Tetragonal Re6IrCo from first principles

Re6IrCo was modelled from Mn6IrCo (P4/mmm) by replacing Mn by Re.

We optimised the atoms and lattice with plane-wave r2SCAN in VASP, keeping the symmetry. For comparison we relaxed it with the machine-learned potential MACE-MPA-0.

Computing times, on virtual CPUs of a shared AMD EPYC server
Method | k-points | One run
r2SCAN (VASP) | 8×8×11 | not given
r2SCAN (GPAW) | 8×8×11 | 5.5 min on 8 CPUs
OFR2 (VASP) | 8×8×11 | not given
MACE-MPA-0 | n/a | under 1 s on 1 CPU
One run is the wall time to compute the 8-atom cell from scratch, at fixed geometry with those k-points, plus any analysis of its bands, orbitals and charges, which differs between methods.

The properties listed below are for a state with no moment on Co. The density of states is a broadened average over interpolated bands, and can be 20% or more from the value at the Fermi level itself.

Tetragonal, P4/mmm (No. 123), with a = 5.428 Å, c = 3.820 Å
Re 2e (0, 1/2, 1/2), 4j (0.242, 0.242, 0)
Co 1b (0, 0, 1/2)
Ir 1d (1/2, 1/2, 1/2)

Method | Formation energy (eV/atom) | Volume per atom (Å³) | Bulk modulus (GPa) | Density of states at E_F (states/eV per atom)
r2SCAN | −0.009 | 14.07 | n/a | 0.75
MACE-MPA-0 | −0.024 | 14.37 | 344 | n/a

It has no band gap in r2SCAN, and the states at the Fermi level are mainly Re d.

At 0 K, MACE-MPA-0 finds it unstable, with imaginary vibration in a supercell of 64 atoms (down to 47i cm⁻¹).